Tetragonal CaCdBi from first principles

CaCdBi was built from CaMgBi (I4/mmm) by replacing Mg by Cd.

Method
The geometry is from r2SCAN (our DFT code, 500 eV cutoff) under symmetry constraints. Values from the hybrid HSE06 (our DFT code), PBEsol (our DFT code) and the machine-learned potential PET-OMAD-S follow a separate relaxation.

Computing times, on virtual CPUs of a shared AMD EPYC server
Method | k-points | One run
r2SCAN (our DFT code) | 8×8×8 | 61 s on 1 CPU
r2SCAN (VASP) | 8×8×8 | not given
PBEsol (our DFT code) | 8×8×8 | 45 s on 1 CPU
TPSS (VASP) | 8×8×8 | not given
HSE06 (our DFT code) | 7×7×7 | 37 s on 8 CPUs
HSE12+SOC (our DFT code) | 7×7×7 | 2.9 min on 16 CPUs
PET-OMAD-S | n/a | under 1 s on 1 CPU
One run is the wall time to compute the 6-atom cell from scratch, at fixed geometry with those k-points, plus any analysis of its bands, orbitals and charges, which differs between methods.

HSE06 tends to make a metal's bands too wide and its moments too large, so a GGA is often nearer to measurement. The density of states is a broadened average over interpolated bands, and can be 20% or more from the value at the Fermi level itself.

Structure
data_CaCdBi
_symmetry_space_group_name_H-M 'I4/mmm'
_symmetry_Int_Tables_number 139
_cell_length_a 4.528
_cell_length_b 4.528
_cell_length_c 16.646
_cell_angle_alpha 90
_cell_angle_beta 90
_cell_angle_gamma 90
loop_
_atom_site_label
_atom_site_fract_x
_atom_site_fract_y
_atom_site_fract_z
Cd1 0 0.5 0
Ca1 0 0 0.1613
Bi1 0 0 0.3586

Properties
Formation energy (eV/atom): r2SCAN gives −0.576, HSE06 gives −0.551, PBEsol gives −0.510, PET-OMAD-S gives −0.509
Volume per atom (Å³): r2SCAN gives 28.44, HSE06 gives 28.66, PBEsol gives 27.41, PET-OMAD-S gives 27.36
Bulk modulus (GPa): HSE06 gives 41, PBEsol gives 43, PET-OMAD-S gives 42
Density of states at E_F (states/eV per atom): r2SCAN gives 0.22, HSE06 gives 0.20, PBEsol gives 0.25
Shear modulus (GPa): HSE06 gives 17, PBEsol gives 15, PET-OMAD-S gives 17
Highest phonon at Γ (cm⁻¹): r2SCAN gives 177, HSE06 gives 175, PBEsol gives 179, PET-OMAD-S gives 176

It has no band gap in r2SCAN, and the states at the Fermi level are mainly Bi p and Cd s. It has none in HSE06 or HSE12+SOC either.

Stability
At 0 K, r2SCAN finds a vibration that is very soft or unstable, though PBEsol finds no imaginary vibration at the zone centre.